Computed properties of NiCo4Pd (P3m1)

NiCo4Pd was derived from FeCo4Pd (P3m1; itself made from Co by substitution) by replacing Fe by Ni.

Method
VASP relaxed the cell in PBEsol, with PBE PAW potentials (Co, Ni, Pd), a 500 eV cutoff, Gaussian smearing of 0.1 eV. That geometry also served for SCAN+rVV10 (VASP). A copy was also relaxed with the machine-learned potential PET-OMat-S and r2SCAN (VASP).

Computing times, on virtual CPUs of a shared Intel Xeon server
Method | k-points | One run
PBEsol (VASP) | 18×18×3 | 69 s on 6 CPUs
SCAN+rVV10 (VASP) | 18×18×3 | 12 min on 4 CPUs
r2SCAN (VASP) | 18×18×3 | 3.6 min on 16 CPUs
PET-OMat-S | n/a | under 1 s on 1 CPU
One run is the wall time to compute the 6-atom cell from scratch, at fixed geometry with those k-points, plus any analysis of its bands, orbitals and charges, which differs between methods.

SCAN+rVV10 is the meta-GGA SCAN with nonlocal correlation for dispersion forces. The density of states is a broadened average over interpolated bands, and can be 20% or more from the value at the Fermi level itself. The spins were started parallel, and another order may lie lower.

Structure
The crystal is trigonal, P3m1 (No. 156), with a = 2.529 Å, c = 12.132 Å. Its sites are Ni 1a (0, 0, 0.7642); Co 1a (0, 0, 0.0821), 1b (1/3, 2/3, 0.2454), 1a (0, 0, 0.4024), 1b (1/3, 2/3, 0.9238); Pd 1b (1/3, 2/3, 0.5822).

Stability
At 0 K, PET-OMat-S finds no imaginary vibration at the zone centre. In PBEsol it is unstable against its elements.

Properties
Formation energy (eV/atom): PBEsol gives 0.060, PET-OMat-S gives 0.048, r2SCAN gives 0.043
Spin moment per atom (μB): PBEsol gives 1.24, SCAN+rVV10 gives 1.40, r2SCAN gives 1.41
Volume per atom (Å³): PBEsol gives 11.20, PET-OMat-S gives 11.72, r2SCAN gives 11.55
Bulk modulus (GPa): PET-OMat-S gives 180
Density of states at E_F (states/eV per atom): PBEsol gives 0.88, SCAN+rVV10 gives 0.69, r2SCAN gives 0.70

It has no band gap in PBEsol, and the states at the Fermi level are mainly Co d and Ni d.